Relaxed structures: BaSbAs

In BaSbAs, one As atom in 9 was replaced by Al, Si or Ni. All runs used one cell of 27 atoms, in which the atoms and the lattice relaxed.

BaSbAs (P3m1), relaxed in PBEsol:
{"group": "P3m1", "cell": {"a": 4.806, "c": 4.687}, "sites": [["As", "1c", "2/3", "1/3", 0.5517], ["Ba", "1a", 0, 0, 0.0009], ["Sb", "1b", "1/3", "2/3", 0.4695]]}

BaSbAs (P3m1), relaxed in r2SCAN+rVV10:
{"group": "P3m1", "cell": {"a": 4.838, "c": 4.762}, "sites": [["As", "1c", "2/3", "1/3", 0.5512], ["Ba", "1a", 0, 0, 0.0005], ["Sb", "1b", "1/3", "2/3", 0.4703]]}

Al substituting for As in BaSbAs (P3m1), 1 in 9, relaxed in r2SCAN (doubtful: the cells may differ in a second way, such as a distortion that only some of them made, so their differences needn't come from the stated change):
{"group": "R3m", "cell": {"a": 14.653, "c": 14.292}, "sites": [["Al", "3a", 0, 0, 0.0002], ["As", "3a", 0, 0, 0.1992], ["As", "3a", 0, 0, 0.5024], ["As", "18c", 0.0029, 0.2914, 0.6096], ["Ba", "9b", 0.208, 0.4161, 0.7788], ["Ba", "9b", 0.2087, 0.4175, 0.4628], ["Ba", "9b", 0.2105, 0.4209, 0.0985], ["Sb", "9b", 0.0796, 0.1592, 0.6329], ["Sb", "9b", 0.1008, 0.2015, 0.9477], ["Sb", "9b", 0.1058, 0.2116, 0.2708]]}

Al substituting for As in BaSbAs (P3m1), 1 in 9, relaxed in PBEsol (doubtful: the cells may differ in a second way, such as a distortion that only some of them made, so their differences needn't come from the stated change):
{"group": "R3m", "cell": {"a": 14.377, "c": 14.03}, "sites": [["Al", "3a", 0, 0, 0.0034], ["As", "3a", 0, 0, 0.1984], ["As", "3a", 0, 0, 0.4932], ["As", "18c", 0.0034, 0.2991, 0.6108], ["Ba", "9b", 0.2079, 0.4157, 0.78], ["Ba", "9b", 0.2087, 0.4174, 0.4608], ["Ba", "9b", 0.2103, 0.4206, 0.1016], ["Sb", "9b", 0.0797, 0.1594, 0.63], ["Sb", "9b", 0.1026, 0.2052, 0.9468], ["Sb", "9b", 0.1062, 0.2123, 0.2722]]}

Al substituting for As in BaSbAs (P3m1), 1 in 9, relaxed in r2SCAN+rVV10 (doubtful: the cells may differ in a second way, such as a distortion that only some of them made, so their differences needn't come from the stated change):
{"group": "R3m", "cell": {"a": 14.565, "c": 14.159}, "sites": [["Al", "3a", 0, 0, 0.0011], ["As", "3a", 0, 0, 0.1994], ["As", "3a", 0, 0, 0.5], ["As", "18c", 0.0026, 0.2928, 0.6098], ["Ba", "9b", 0.2076, 0.4152, 0.7795], ["Ba", "9b", 0.2086, 0.4172, 0.4626], ["Ba", "9b", 0.2103, 0.4206, 0.0984], ["Sb", "9b", 0.0797, 0.1593, 0.6325], ["Sb", "9b", 0.101, 0.2021, 0.9473], ["Sb", "9b", 0.1057, 0.2114, 0.2711]]}

Si substituting for As in BaSbAs (P3m1), 1 in 9, relaxed in r2SCAN:
{"group": "R3m", "cell": {"a": 14.532, "c": 14.5}, "sites": [["As", "3a", 0, 0, 0.2544], ["As", "3a", 0, 0, 0.5873], ["As", "18c", 0.0013, 0.3344, 0.2638], ["Ba", "9b", 0.2192, 0.4385, 0.7807], ["Ba", "9b", 0.22, 0.4399, 0.11], ["Ba", "9b", 0.2215, 0.443, 0.4438], ["Sb", "9b", 0.1041, 0.2081, 0.9552], ["Sb", "9b", 0.1102, 0.2204, 0.6197], ["Sb", "9b", 0.1106, 0.2212, 0.2886], ["Si", "3a", 0, 0, 0.9151]]}

Si substituting for As in BaSbAs (P3m1), 1 in 9, relaxed in PBEsol:
{"group": "R3m", "cell": {"a": 14.355, "c": 14.135}, "sites": [["As", "3a", 0, 0, 0.2558], ["As", "3a", 0, 0, 0.5876], ["As", "18c", 0.0005, 0.3336, 0.596], ["Ba", "9b", 0.2196, 0.4391, 0.7804], ["Ba", "9b", 0.2203, 0.4406, 0.11], ["Ba", "9b", 0.2218, 0.4435, 0.4436], ["Sb", "9b", 0.105, 0.2099, 0.9563], ["Sb", "9b", 0.1104, 0.2208, 0.6205], ["Sb", "9b", 0.1109, 0.2218, 0.2894], ["Si", "3a", 0, 0, 0.9139]]}

Si substituting for As in BaSbAs (P3m1), 1 in 9, relaxed in r2SCAN+rVV10:
{"group": "R3m", "cell": {"a": 14.466, "c": 14.345}, "sites": [["As", "3a", 0, 0, 0.2547], ["As", "3a", 0, 0, 0.5871], ["As", "18c", 0, 0.3324, 0.5971], ["Ba", "9b", 0.2191, 0.4382, 0.7807], ["Ba", "9b", 0.22, 0.44, 0.1098], ["Ba", "9b", 0.2214, 0.4429, 0.4436], ["Sb", "9b", 0.1042, 0.2084, 0.9556], ["Sb", "9b", 0.1102, 0.2203, 0.6198], ["Sb", "9b", 0.1107, 0.2213, 0.2886], ["Si", "3a", 0, 0, 0.9152]]}

Ni substituting for As in BaSbAs (P3m1), 1 in 9, relaxed in r2SCAN:
{"group": "R3m", "cell": {"a": 14.4, "c": 14.583}, "sites": [["As", "3a", 0, 0, 0.2668], ["As", "3a", 0, 0, 0.5847], ["As", "18c", 0.0037, 0.3253, 0.9298], ["Ba", "9b", 0.2179, 0.4357, 0.1057], ["Ba", "9b", 0.2187, 0.4375, 0.7821], ["Ba", "9b", 0.2217, 0.1108, 0.7766], ["Ni", "3a", 0, 0, 0.9336], ["Sb", "9b", 0.0973, 0.1945, 0.9551], ["Sb", "9b", 0.105, 0.5525, 0.9529], ["Sb", "9b", 0.1095, 0.2191, 0.6174]]}

Ni substituting for As in BaSbAs (P3m1), 1 in 9, relaxed in PBEsol:
{"group": "R3m", "cell": {"a": 14.268, "c": 14.126}, "sites": [["As", "3a", 0, 0, 0.267], ["As", "3a", 0, 0, 0.586], ["As", "18c", 0.0039, 0.3266, 0.9311], ["Ba", "9b", 0.2178, 0.4356, 0.1059], ["Ba", "9b", 0.2185, 0.4371, 0.7818], ["Ba", "9b", 0.2211, 0.1106, 0.7753], ["Ni", "3a", 0, 0, 0.9357], ["Sb", "9b", 0.0981, 0.1961, 0.954], ["Sb", "9b", 0.1067, 0.5533, 0.9529], ["Sb", "9b", 0.1102, 0.2204, 0.6161]]}

Ni substituting for As in BaSbAs (P3m1), 1 in 9, relaxed in r2SCAN+rVV10:
{"group": "R3m", "cell": {"a": 14.342, "c": 14.411}, "sites": [["As", "3a", 0, 0, 0.2667], ["As", "3a", 0, 0, 0.585], ["As", "18c", 0.0037, 0.3255, 0.9303], ["Ba", "9b", 0.2179, 0.4357, 0.1059], ["Ba", "9b", 0.2185, 0.4371, 0.7821], ["Ba", "9b", 0.2215, 0.1108, 0.7761], ["Ni", "3a", 0, 0, 0.9338], ["Sb", "9b", 0.0974, 0.1949, 0.955], ["Sb", "9b", 0.1053, 0.5526, 0.9528], ["Sb", "9b", 0.1097, 0.2193, 0.617]]}
